Computed properties of LiCdP (P63mc)

This crystal was built from LiZnP (P63mc) by replacing Zn by Cd.

We optimised the atoms and lattice with plane-wave r2SCAN in VASP, keeping the symmetry. We then ran the hybrid HSE06 (VASP) on the result.

Computing times, on virtual CPUs of a shared Intel Xeon server
Method | k-points | One run
r2SCAN (VASP) | 10×10×5 | 4.3 min on 1 CPU
revTPSS (VASP) | 10×10×5 | 5.8 min on 1 CPU
B3LYP (VASP) | 6×6×3 | 3.9 min on 6 CPUs
HSE06 (VASP) | 6×6×3 | 6.2 min on 6 CPUs
One run is the wall time to compute the 6-atom cell from scratch, at fixed geometry with those k-points, plus any analysis of its bands, orbitals and charges, which differs between methods.

The formation energy's elemental references include orthorhombic P. A mobility here is the drift mobility that phonons alone allow, with no impurities, defects or alloy disorder; a Hall mobility can be 0.6 to 2 times that. It is from the Boltzmann equation at the r2SCAN geometry, with bands fitted to a separate HSE06 run and spin–orbit coupling added. The phonons and couplings are PBEsol's, as the program for them takes no meta-GGA. The phonons are adjusted to match the speeds of sound and zone-centre vibrations of r2SCAN (VASP), and PBEsol's permittivity is lowered by a rule tuned to measured ones. In tests with r2SCAN the mobility was 0.7 to 1.2 times the highest measured one for the purest crystals (Si, Ge, GaAs and InP). Across 33 crystals this ratio was typically 1.3, as it was with PBEsol, and between 0.8 and 5 in four cases out of five. A change of under about 10% can be numerical.

Property | Method and value
Band gap (eV) | r2SCAN gives 0.86, HSE06 gives 1.16
Formation energy (eV/atom) | r2SCAN gives −0.508
Volume per atom (Å³) | r2SCAN gives 18.88
Electron mobility at 300 K (mean over directions), in cm²/(V s) | r2SCAN gives 1383

In r2SCAN the gap is nearly direct; the valence edge is mainly P p; the conduction edge is mainly P s and Cd s. LDA in the program GPAW disagrees on the band gap, giving 0.26 eV. All-electron PBEsol in the program FLEUR disagrees on the band gap, giving 0.35 eV.

A sample of this composition has been made, with a cell that fits F-43m (quoted by Kandpal et al., 2005).

At 0 K, PBEsol in the program VASP finds no imaginary vibration at the zone centre.

The crystal is hexagonal (P63mc). Its primitive cell in fractional coordinates:
a, b, c = 4.245, 4.245, 7.259 Å; α, β, γ = 90°, 90°, 120°
Li 0 0 0.9618
Li 0 0 0.4618
P 0.3333 0.6667 0.8656
P 0.6667 0.3333 0.3656
Cd 0.3333 0.6667 0.2264
Cd 0.6667 0.3333 0.7264